Relaxed structures: MoWAl2N4

A uniaxial stress strained MoWAl2N4 along [0001]. Positive strain is tensile. The atoms and the rest of the lattice relaxed, so that the only stress is the imposed one.

MoWAl2N4 (P3m1), relaxed in PBEsol (VASP):
{"group": "P3m1", "cell": {"a": 2.977, "c": 22.999}, "sites": [["Al", "1c", "2/3", "1/3", 0.0942], ["Al", "1c", "2/3", "1/3", 0.3436], ["Al", "1c", "2/3", "1/3", 0.5926], ["Al", "1c", "2/3", "1/3", 0.8432], ["Mo", "1b", "1/3", "2/3", 0.2115], ["Mo", "1b", "1/3", "2/3", 0.4605], ["N", "1b", "1/3", "2/3", 0.1232], ["N", "1b", "1/3", "2/3", 0.372], ["N", "1b", "1/3", "2/3", 0.6211], ["N", "1b", "1/3", "2/3", 0.8722], ["N", "1c", "2/3", "1/3", 0.0125], ["N", "1c", "2/3", "1/3", 0.2615], ["N", "1c", "2/3", "1/3", 0.5109], ["N", "1c", "2/3", "1/3", 0.7618], ["W", "1b", "1/3", "2/3", 0.7092], ["W", "1b", "1/3", "2/3", 0.96]]}

MoWAl2N4 (P3m1), -1.5% uniaxial strain along [0001], relaxed in PBEsol (VASP):
{"group": "P3m1", "cell": {"a": 2.993, "c": 22.654}, "sites": [["Al", "1c", "2/3", "1/3", 0.0948], ["Al", "1c", "2/3", "1/3", 0.3442], ["Al", "1c", "2/3", "1/3", 0.593], ["Al", "1c", "2/3", "1/3", 0.8436], ["Mo", "1b", "1/3", "2/3", 0.2122], ["Mo", "1b", "1/3", "2/3", 0.4612], ["N", "1b", "1/3", "2/3", 0.1229], ["N", "1b", "1/3", "2/3", 0.3715], ["N", "1b", "1/3", "2/3", 0.6201], ["N", "1b", "1/3", "2/3", 0.8716], ["N", "1c", "2/3", "1/3", 0.0124], ["N", "1c", "2/3", "1/3", 0.2614], ["N", "1c", "2/3", "1/3", 0.5104], ["N", "1c", "2/3", "1/3", 0.7615], ["W", "1b", "1/3", "2/3", 0.7091], ["W", "1b", "1/3", "2/3", 0.9602]]}

MoWAl2N4 (P3m1), -0.75% uniaxial strain along [0001], relaxed in PBEsol (VASP):
{"group": "P3m1", "cell": {"a": 2.985, "c": 22.827}, "sites": [["Al", "1c", "2/3", "1/3", 0.0945], ["Al", "1c", "2/3", "1/3", 0.3438], ["Al", "1c", "2/3", "1/3", 0.5928], ["Al", "1c", "2/3", "1/3", 0.8434], ["Mo", "1b", "1/3", "2/3", 0.2118], ["Mo", "1b", "1/3", "2/3", 0.4608], ["N", "1b", "1/3", "2/3", 0.123], ["N", "1b", "1/3", "2/3", 0.3717], ["N", "1b", "1/3", "2/3", 0.6207], ["N", "1b", "1/3", "2/3", 0.8719], ["N", "1c", "2/3", "1/3", 0.0125], ["N", "1c", "2/3", "1/3", 0.2614], ["N", "1c", "2/3", "1/3", 0.5107], ["N", "1c", "2/3", "1/3", 0.7616], ["W", "1b", "1/3", "2/3", 0.7092], ["W", "1b", "1/3", "2/3", 0.9601]]}

MoWAl2N4 (P3m1), +0.75% uniaxial strain along [0001], relaxed in PBEsol (VASP):
{"group": "P3m1", "cell": {"a": 2.97, "c": 23.172}, "sites": [["Al", "1c", "2/3", "1/3", 0.094], ["Al", "1c", "2/3", "1/3", 0.3434], ["Al", "1c", "2/3", "1/3", 0.5924], ["Al", "1c", "2/3", "1/3", 0.843], ["Mo", "1b", "1/3", "2/3", 0.2113], ["Mo", "1b", "1/3", "2/3", 0.4604], ["N", "1b", "1/3", "2/3", 0.1233], ["N", "1b", "1/3", "2/3", 0.3723], ["N", "1b", "1/3", "2/3", 0.6215], ["N", "1b", "1/3", "2/3", 0.8725], ["N", "1c", "2/3", "1/3", 0.0124], ["N", "1c", "2/3", "1/3", 0.2616], ["N", "1c", "2/3", "1/3", 0.5111], ["N", "1c", "2/3", "1/3", 0.7618], ["W", "1b", "1/3", "2/3", 0.7091], ["W", "1b", "1/3", "2/3", 0.9599]]}

MoWAl2N4 (P3m1), +1.5% uniaxial strain along [0001], relaxed in PBEsol (VASP):
{"group": "P3m1", "cell": {"a": 2.964, "c": 23.344}, "sites": [["Al", "1c", "2/3", "1/3", 0.0937], ["Al", "1c", "2/3", "1/3", 0.3432], ["Al", "1c", "2/3", "1/3", 0.5923], ["Al", "1c", "2/3", "1/3", 0.8429], ["Mo", "1b", "1/3", "2/3", 0.2111], ["Mo", "1b", "1/3", "2/3", 0.4603], ["N", "1b", "1/3", "2/3", 0.1235], ["N", "1b", "1/3", "2/3", 0.3725], ["N", "1b", "1/3", "2/3", 0.6219], ["N", "1b", "1/3", "2/3", 0.8727], ["N", "1c", "2/3", "1/3", 0.0124], ["N", "1c", "2/3", "1/3", 0.2616], ["N", "1c", "2/3", "1/3", 0.5112], ["N", "1c", "2/3", "1/3", 0.7619], ["W", "1b", "1/3", "2/3", 0.7091], ["W", "1b", "1/3", "2/3", 0.9598]]}

MoWAl2N4 (P3m1), +1.5% uniaxial strain along [0001], other dimensions held, relaxed in PBEsol (VASP):
{"group": "P3m1", "cell": {"a": 2.977, "c": 23.344}, "sites": [["Al", "1c", "2/3", "1/3", 0.0939], ["Al", "1c", "2/3", "1/3", 0.3433], ["Al", "1c", "2/3", "1/3", 0.5924], ["Al", "1c", "2/3", "1/3", 0.843], ["Mo", "1b", "1/3", "2/3", 0.2113], ["Mo", "1b", "1/3", "2/3", 0.4604], ["N", "1b", "1/3", "2/3", 0.1234], ["N", "1b", "1/3", "2/3", 0.3724], ["N", "1b", "1/3", "2/3", 0.6218], ["N", "1b", "1/3", "2/3", 0.8726], ["N", "1c", "2/3", "1/3", 0.0123], ["N", "1c", "2/3", "1/3", 0.2614], ["N", "1c", "2/3", "1/3", 0.511], ["N", "1c", "2/3", "1/3", 0.7618], ["W", "1b", "1/3", "2/3", 0.7092], ["W", "1b", "1/3", "2/3", 0.9599]]}
